FeNi3B2 (Fmm2)

FeNi3B2 was modelled from MnNi3B2 (Fmm2; itself made from Ni2B by substitution) by replacing Mn by Fe.

Method
The geometry is from PBE (VASP, 520 eV cutoff) under symmetry constraints. Values from the machine-learned potential PET-OMat-S follow a separate relaxation.

Computing times, on virtual CPUs of a shared server
Method | k-points | One run
PBE (VASP) | 12×12×12 | 3.7 min on 6 CPUs
PET-OMat-S | n/a | under 1 s on 1 CPU
One run is the wall time to compute the 6-atom cell from scratch, at fixed geometry with those k-points, plus any analysis of its bands, orbitals and charges, which differs between methods.

The density of states is a broadened average over interpolated bands, and can be 20% or more from the value at the Fermi level itself. The spins were started parallel, and another order may lie lower. The k-mesh alone can make changes of about 3% in the density of states, so its trend here is hardly resolved.

Structure
The crystal is orthorhombic (Fmm2). Its primitive cell in POSCAR format:
FeNi3B2
1.0
-5.0188 0.0003 0
-2.4897 -2.5091 2.1118
-2.5291 2.5095 2.1118
B Fe Ni
2 1 3
Direct
0.7489 0.7489 0.7511
0.2489 0.2489 0.2511
0.6679 0.6679 0.3321
0.832 0.1679 0.8321
0.3344 0.3344 0.6656
0.1679 0.832 0.168

Properties
Property | PBE | PET-OMat-S
Formation energy (eV/atom) | −0.248 | −0.247
Spin moment per atom (μB) | 0.35 | n/a
Volume per atom (Å³) | 8.86 | 8.81
Bulk modulus (GPa) | n/a | 246
Density of states at E_F (states/eV per atom) | 0.81 | n/a

It has no band gap in PBE, and the states at the Fermi level are mainly Ni d and Fe d.

Stability
At 0 K, PET-OMat-S finds no imaginary vibration in a supercell of 48 atoms.